Lu5CuSe6S2 (R3m)

Lu5CuSe6S2 was modelled from Sc5CuS8 (F-43m) by replacing 75% of the S by Se in an ordered pattern, then replacing Sc by Lu.

VASP relaxed the cell in r2SCAN, with PBE PAW potentials (S, Cu, Se, Lu), a 500 eV cutoff, Gaussian smearing of 0.1 eV. That geometry also served for the hybrid HSE06 (VASP). A copy was also relaxed with PBEsol (VASP).

Computing times, on virtual CPUs of a shared Intel Xeon server
Method | k-points | One run
r2SCAN (VASP) | 5×5×5 | not given
r2SCAN (GPAW) | 5×5×5 | 49 min on 8 CPUs
PBEsol (VASP) | 5×5×5 | not given
SCAN (GPAW) | 5×5×5 | 47 min on 8 CPUs
TASK (GPAW) | 5×5×5 | 48 min on 8 CPUs
B3PW91 (VASP) | 3×3×3 | not given
HSE06 (VASP) | 3×3×3 | not given
One run is the wall time to compute the 14-atom cell from scratch, at fixed geometry with those k-points, plus any analysis of its bands, orbitals and charges, which differs between methods.

The formation energy's elemental references include the S8 molecule.

The crystal is trigonal (R3m). Its primitive cell in extended XYZ format, in Å:
14
Lattice="-3.9957 -2.3069 -6.5531 -3.9957 -6.9207 0 -7.9914 0 0" pbc="T T T"
Se -7.991 -2.42 -4.059
Se -6.092 -5.711 -4.059
Se -9.891 -5.711 -4.059
Se -3.996 -4.618 -0.805
Se -5.997 -1.152 -0.805
Se -1.995 -1.152 -0.805
S -7.991 -4.614 -1.143
S -3.996 -2.307 -3.945
Lu -11.987 -6.921 -5.144
Lu -7.991 -7.024 -2.428
Lu -10.078 -3.409 -2.428
Lu -5.904 -3.409 -2.428
Lu -7.991 -4.614 -5.831
Cu -3.996 -2.307 -6.293

Property | r2SCAN | HSE06 | PBEsol
Band gap (eV) | 1.40 | 2.22 | 0.99
Formation energy (eV/atom) | −1.885 | n/a | −1.600
Volume per atom (Å³) | 25.89 | n/a | 25.07
Harmonic-mean electron mass (m_e) | 0.464 | n/a | 0.425

In r2SCAN the gap is direct; the valence edge is mainly Cu d and Se p.

At 0 K, the machine-learned potential PET-MAD-S 1.6 finds no imaginary vibration at the zone centre.